Sc4PS3 (Pm-3m)

Sc4PS3 was built from ScS (Fm-3m) by replacing 25% of the S by P in an ordered pattern.

VASP relaxed the cell in r2SCAN, with PBE PAW potentials (P, S, Sc_sv), a 450 eV cutoff, Gaussian smearing of 0.1 eV. A copy was also relaxed with PBEsol (Quantum ESPRESSO).

Computing times, on virtual CPUs of a shared Intel Xeon server
Method | k-points | One run
r2SCAN (VASP) | 7×7×7 | not given
PBEsol (Quantum ESPRESSO) | 7×7×7 | 2.5 min on 1 CPU
LAK (VASP) | 7×7×7 | not given
One run is the wall time to compute the 8-atom cell from scratch, at fixed geometry with those k-points, plus any analysis of its bands, orbitals and charges, which differs between methods.

The formation energy's elemental references include orthorhombic P and the S8 molecule. The thermal expansion is from quasi-harmonic theory to first order, for the perfect crystal. Against 74 measured crystals, r2SCAN's mean coefficient was typically 10% off, and one time in ten 30% or more. PBEsol's was no worse, at 9% and 21%. The phonons were computed in supercells, with k-meshes of their own and a smearing of 0.3 eV. The learned potential's expansion is only a rough guide: typically 10% off PBEsol's, and at times a third or more. A metal's electrons add a small part, which the learned potential leaves out. The heat capacity is that of harmonic phonons and any free electrons at the static lattice, with the work of expansion. Against 65 measured crystals, the heat capacity in r2SCAN or PBEsol was typically 1.5% off, and one time in ten 5% or more.

{"space_group": "Pm-3m (No. 221)", "abc_angstrom": [5.243, 5.243, 5.243], "angles": [90, 90, 90], "sites": [["P", "1b", 0.5, 0.5, 0.5], ["S", "3d", 0, 0, 0.5], ["Sc", "1a", 0, 0, 0], ["Sc", "3c", 0, 0.5, 0.5]]}

Method | Formation energy (eV/atom) | Volume per atom (Å³) | Mean linear thermal expansion coefficient at 300 K (10⁻⁶/K) | Heat capacity at constant pressure at 300 K (J/(K·mol of atoms))
r2SCAN | −2.052 | 18.01 | 11.1 | 23.0
PBEsol | −1.944 | 17.27 | 11.2 | 22.9

It has no band gap in r2SCAN, and the states at the Fermi level are mainly Sc d.

At 0 K, r2SCAN finds no imaginary vibration at the zone centre. Its r2SCAN energy of mixing from ScS and ScP in the Fm-3m structure is −40 meV/atom.